Relaxed structures: Pb4SeTe3

In Pb4SeTe3, one Pb atom in 16 (next to 1 Se and 5 Te) was replaced by Al, In or Bi. All runs used one cell of 32 atoms, in which the atoms and the lattice relaxed.

Pb4SeTe3 (P-1), relaxed in r2SCAN:
{"group": "P-1", "cell": {"a": 4.559, "b": 7.886, "c": 7.892, "alpha": 80.42, "beta": 73.22, "gamma": 89.99}, "sites": [["Pb", "2i", 0.1235, 0.863, 0.7529], ["Pb", "2i", 0.3815, 0.6158, 0.2367], ["Se", "1c", 0, 0.5, 0], ["Te", "1d", 0.5, 0, 0], ["Te", "2i", 0.2435, 0.2485, 0.5126]]}

Pb4SeTe3 (P-1), relaxed in PBEsol:
{"group": "P-1", "cell": {"a": 4.496, "b": 7.779, "c": 7.784, "alpha": 80.38, "beta": 73.22, "gamma": 89.98}, "sites": [["Pb", "2i", 0.1234, 0.8621, 0.7532], ["Pb", "2i", 0.3818, 0.6151, 0.2364], ["Se", "1c", 0, 0.5, 0], ["Te", "1d", 0.5, 0, 0], ["Te", "2i", 0.2427, 0.248, 0.5141]]}

Pb4SeTe3 (P-1), relaxed in r2SCAN+rVV10:
{"group": "P-1", "cell": {"a": 4.528, "b": 7.832, "c": 7.839, "alpha": 80.42, "beta": 73.22, "gamma": 89.99}, "sites": [["Pb", "2i", 0.1235, 0.8626, 0.753], ["Pb", "2i", 0.3817, 0.6155, 0.2365], ["Se", "1c", 0, 0.5, 0], ["Te", "1d", 0.5, 0, 0], ["Te", "2i", 0.2432, 0.2484, 0.5132]]}

Al substituting for Pb (next to 1 Se and 5 Te) in Pb4SeTe3 (P-1), 1 in 16, relaxed in r2SCAN:
32
Lattice="6.1612 -2.2455 7.7712 7.5241 6.8091 0.0263 -8.8581 2.2621 7.7432" pbc="T T T"
Te 3.302 4.527 1.934
Pb 1.308 2.274 3.027
Se 6.79 2.282 3.878
Se 6.849 6.696 3.866
Pb 4.896 0.063 4.849
Pb -2.595 2.308 4.758
Pb 4.904 4.535 4.824
Te 10.325 4.518 5.831
Te 2.763 6.859 5.824
Te 2.765 2.215 5.857
Pb -6.832 2.332 6.749
Pb 0.721 -0.008 6.751
Pb 8.207 2.282 6.774
Pb 0.813 4.527 6.813
Te -1.37 2.255 7.717
Te -1.339 6.782 7.737
Te 5.969 4.357 7.842
Te 5.922 0.218 7.855
Pb -3.356 4.55 8.851
Pb 11.696 4.564 8.896
Pb 4.172 6.821 8.874
Al 4.324 2.341 9.045
Te 2.089 0.146 9.611
Te 2.179 4.301 9.581
Te -5.57 2.262 9.655
Pb -0.044 2.292 10.732
Pb 7.527 4.71 10.711
Pb -0.046 6.801 10.766
Se 5.333 2.293 11.343
Se 5.477 6.815 11.615
Pb 3.609 4.58 12.562
Te 1.48 2.269 13.561

Al substituting for Pb (next to 1 Se and 5 Te) in Pb4SeTe3 (P-1), 1 in 16, relaxed in PBEsol:
32
Lattice="6.0311 -2.2425 7.6286 7.3807 6.697 -0.0163 -8.7356 2.2281 7.6433" pbc="T T T"
Te 3.236 4.462 1.902
Pb 1.247 2.236 3.013
Se 6.692 2.234 3.817
Se 6.734 6.612 3.803
Pb 4.803 0.012 4.74
Pb -2.548 2.246 4.656
Pb 4.769 4.441 4.712
Te 10.155 4.434 5.721
Te 2.729 6.76 5.729
Te 2.812 2.167 5.976
Pb 0.629 -0.078 6.615
Pb 8.028 2.214 6.586
Pb -6.769 2.296 6.626
Pb 0.693 4.443 6.568
Te -1.352 2.225 7.613
Te -1.334 6.678 7.605
Te 5.851 4.287 7.696
Te 5.872 0.164 7.781
Al 4.062 2.23 8.711
Pb 11.425 4.446 8.685
Pb -3.354 4.46 8.689
Pb 4.024 6.696 8.676
Te 2.054 4.273 9.382
Te 2.057 0.159 9.451
Te -5.496 2.246 9.562
Pb 7.295 4.541 10.5
Pb -0.113 2.226 10.555
Pb -0.087 6.64 10.55
Se 5.204 2.271 11.059
Se -2.023 0.009 11.459
Pb 3.47 4.443 12.284
Te 1.438 2.216 13.359

Al substituting for Pb (next to 1 Se and 5 Te) in Pb4SeTe3 (P-1), 1 in 16, relaxed in r2SCAN+rVV10:
32
Lattice="6.0935 -2.2511 7.6871 7.4495 6.7471 -0.0033 -8.8027 2.244 7.6858" pbc="T T T"
Te 3.268 4.495 1.919
Pb 1.276 2.252 3.029
Se 6.747 2.253 3.846
Se 6.79 6.664 3.831
Pb -2.57 2.268 4.692
Pb 4.851 0.023 4.786
Pb 4.834 4.484 4.754
Te 10.24 4.468 5.766
Te 2.745 6.803 5.766
Te 2.809 2.192 5.943
Pb 0.672 -0.052 6.668
Pb 8.112 2.238 6.655
Pb -6.811 2.311 6.675
Pb 0.742 4.475 6.665
Te -1.367 2.237 7.66
Te -1.344 6.726 7.66
Te 5.921 0.165 7.81
Te 5.909 4.326 7.754
Pb -3.367 4.497 8.747
Pb 4.08 6.748 8.745
Al 4.166 2.265 8.826
Pb 11.555 4.489 8.766
Te 2.067 0.145 9.521
Te 2.08 4.31 9.472
Te -5.539 2.259 9.609
Pb -0.092 2.245 10.623
Pb 7.396 4.603 10.576
Pb -0.068 6.697 10.631
Se 5.248 2.279 11.161
Se -2.039 0.005 11.521
Pb 3.532 4.487 12.392
Te 1.45 2.238 13.447

In substituting for Pb (next to 1 Se and 5 Te) in Pb4SeTe3 (P-1), 1 in 16, relaxed in r2SCAN:
32
Lattice="6.17 -2.2781 7.7538 7.5358 6.8019 -0.0053 -8.9113 2.2672 7.7499" pbc="T T T"
Te 3.333 4.54 1.929
Pb 1.271 2.265 3.006
Se 6.848 2.267 3.874
Se 6.863 6.777 3.87
Pb 4.904 0.007 4.796
Pb -2.613 2.273 4.761
Pb 4.89 4.525 4.788
Te 10.373 4.521 5.817
Te 2.812 6.819 5.816
Te 2.821 2.245 5.86
Pb 0.669 -0.038 6.71
Pb -6.888 2.298 6.708
Pb 8.218 2.255 6.698
Pb 0.678 4.529 6.67
Te -1.37 2.258 7.739
Te -1.37 6.797 7.738
Te 6.117 0.049 7.786
Te 6.111 4.467 7.782
In 4.128 2.26 8.826
Pb -3.423 4.531 8.814
Pb 11.668 4.526 8.821
Pb 4.11 6.795 8.81
Te 2.011 4.47 9.633
Te 2.019 0.05 9.652
Te -5.581 2.266 9.674
Pb -0.11 2.261 10.724
Pb 7.439 4.561 10.71
Pb -0.094 6.772 10.717
Se 5.458 2.271 11.548
Se -2.055 -0.002 11.623
Pb 3.545 4.515 12.506
Te 1.468 2.254 13.569

In substituting for Pb (next to 1 Se and 5 Te) in Pb4SeTe3 (P-1), 1 in 16, relaxed in PBEsol:
32
Lattice="6.0875 -2.2495 7.6471 7.4365 6.707 -0.0092 -8.7975 2.235 7.6463" pbc="T T T"
Te 3.278 4.474 1.897
Pb 1.25 2.235 2.973
Se 6.758 2.23 3.818
Se 6.771 6.677 3.814
Pb 4.841 0.007 4.721
Pb -2.573 2.24 4.69
Pb 4.821 4.465 4.717
Te 10.248 4.452 5.738
Te 2.783 6.723 5.739
Te 2.792 2.209 5.792
Pb 0.651 -0.046 6.614
Pb 8.11 2.221 6.596
Pb -6.807 2.273 6.612
Pb 0.657 4.468 6.557
Te -1.352 2.222 7.633
Te -1.354 6.7 7.63
Te 6.037 0.042 7.683
Te 6.031 4.401 7.672
In 4.065 2.228 8.702
Pb -3.379 4.469 8.702
Pb 11.513 4.459 8.708
Pb 4.053 6.701 8.693
Te 1.978 0.044 9.517
Te -5.516 2.232 9.54
Te 1.972 4.406 9.493
Pb -0.116 2.233 10.587
Pb 7.341 4.503 10.567
Pb -0.093 6.673 10.572
Se 5.388 2.232 11.389
Se -2.03 -0.005 11.467
Pb 3.49 4.454 12.327
Te 1.457 2.215 13.387

In substituting for Pb (next to 1 Se and 5 Te) in Pb4SeTe3 (P-1), 1 in 16, relaxed in r2SCAN+rVV10:
32
Lattice="6.13 -2.2638 7.7005 7.4864 6.7569 -0.0054 -8.8522 2.2513 7.695" pbc="T T T"
Te 3.305 4.509 1.916
Pb 1.262 2.248 2.989
Se 6.803 2.253 3.849
Se 6.819 6.727 3.844
Pb -2.593 2.255 4.723
Pb 4.876 0.006 4.76
Pb 4.857 4.494 4.752
Te 2.808 2.228 5.832
Te 10.309 4.49 5.779
Te 2.797 6.776 5.779
Pb 8.166 2.238 6.647
Pb 0.672 4.498 6.612
Pb 0.661 -0.043 6.66
Pb -6.844 2.286 6.658
Te 6.076 0.051 7.74
Te -1.36 2.243 7.687
Te 6.069 4.435 7.732
Te -1.36 6.751 7.683
In 4.101 2.244 8.764
Pb -3.4 4.5 8.753
Pb 11.591 4.492 8.761
Pb 4.086 6.75 8.751
Te 2.005 0.053 9.584
Te -5.547 2.25 9.609
Te 1.997 4.436 9.559
Pb 7.395 4.534 10.637
Pb -0.091 6.723 10.641
Pb -0.109 2.247 10.651
Se -2.041 -0.002 11.545
Se 5.42 2.257 11.456
Pb 3.524 4.486 12.414
Te 1.465 2.236 13.477

Bi substituting for Pb (next to 1 Se and 5 Te) in Pb4SeTe3 (P-1), 1 in 16, relaxed in r2SCAN:
32
Lattice="6.1589 -2.2642 7.755 7.5825 6.7547 -0.0548 -9.0362 2.2724 7.8688" pbc="T T T"
Te 3.344 4.506 1.931
Pb 1.238 2.245 2.963
Se 6.873 2.252 3.863
Se 6.889 6.728 3.859
Pb 4.918 -0.015 4.748
Pb -2.706 2.238 4.839
Pb 4.908 4.516 4.755
Te 10.394 4.501 5.789
Te 2.789 6.781 5.847
Te 2.821 2.242 5.917
Pb 8.237 2.238 6.648
Pb 0.631 0.007 6.706
Pb -6.962 2.271 6.77
Pb 0.609 4.521 6.76
Te 6.139 0.029 7.801
Te -1.434 2.258 7.816
Te 6.113 4.451 7.784
Te -1.442 6.783 7.811
Bi 4.065 2.246 8.825
Pb 11.651 4.489 8.775
Pb 4.076 6.764 8.839
Pb -3.522 4.518 8.886
Te 1.97 0.062 9.712
Te 1.932 4.468 9.699
Te -5.676 2.267 9.798
Pb -0.223 2.264 10.81
Pb 7.367 4.464 10.75
Pb -0.216 6.778 10.804
Se 5.409 2.277 11.564
Se -2.147 0.014 11.726
Pb 3.453 4.52 12.598
Te 1.384 2.255 13.652

Bi substituting for Pb (next to 1 Se and 5 Te) in Pb4SeTe3 (P-1), 1 in 16, relaxed in PBEsol:
32
Lattice="6.0782 -2.2339 7.6459 7.4889 6.6497 -0.0629 -8.9325 2.2357 7.768" pbc="T T T"
Te 3.285 4.433 1.89
Pb 1.219 2.209 2.935
Se 6.78 2.215 3.798
Se 6.794 6.626 3.794
Pb 4.859 -0.017 4.678
Pb 4.844 4.441 4.682
Pb -2.663 2.208 4.768
Te 10.27 4.428 5.702
Te 2.786 2.204 5.823
Te 2.754 6.668 5.766
Pb 8.137 2.199 6.55
Pb 0.615 0.002 6.62
Pb 0.595 4.451 6.643
Pb -6.875 2.236 6.685
Te 6.053 0.022 7.681
Te -1.427 2.218 7.708
Te 6.033 4.38 7.665
Te -1.435 6.674 7.704
Bi 4.014 2.211 8.708
Pb 11.506 4.411 8.657
Pb 4.026 6.66 8.73
Pb -3.48 4.448 8.781
Te 1.912 0.044 9.576
Te 1.887 4.395 9.559
Te -5.63 2.225 9.656
Pb 7.284 4.41 10.605
Pb -0.224 2.23 10.671
Pb -0.222 6.669 10.661
Se 5.329 2.224 11.415
Se -2.135 0.003 11.563
Pb 3.406 4.45 12.415
Te 1.362 2.21 13.468

Bi substituting for Pb (next to 1 Se and 5 Te) in Pb4SeTe3 (P-1), 1 in 16, relaxed in r2SCAN+rVV10:
32
Lattice="6.1171 -2.2473 7.6999 7.5367 6.7006 -0.0601 -8.9878 2.2547 7.823" pbc="T T T"
Te 3.312 4.469 1.909
Pb 1.232 2.224 2.955
Se 6.822 2.235 3.827
Se 6.836 6.677 3.822
Pb 4.891 -0.015 4.717
Pb 4.876 4.478 4.72
Pb -2.68 2.22 4.805
Te 10.329 4.465 5.742
Te 2.767 6.724 5.806
Te 2.797 2.223 5.868
Pb 8.193 2.216 6.602
Pb 0.624 0.004 6.667
Pb -6.919 2.256 6.737
Pb 0.601 4.488 6.703
Te 6.095 0.026 7.74
Te 6.069 4.415 7.724
Te -1.436 2.238 7.762
Te -1.445 6.73 7.758
Pb 11.583 4.45 8.72
Bi 4.043 2.231 8.77
Pb -3.5 4.482 8.84
Pb 4.05 6.71 8.788
Te 1.931 0.053 9.644
Te 1.899 4.436 9.63
Te -5.658 2.247 9.731
Pb -0.226 2.247 10.744
Pb 7.331 4.445 10.677
Pb -0.216 6.717 10.735
Se 5.362 2.251 11.486
Se -2.148 0.012 11.646
Pb 3.426 4.485 12.509
Te 1.367 2.234 13.559
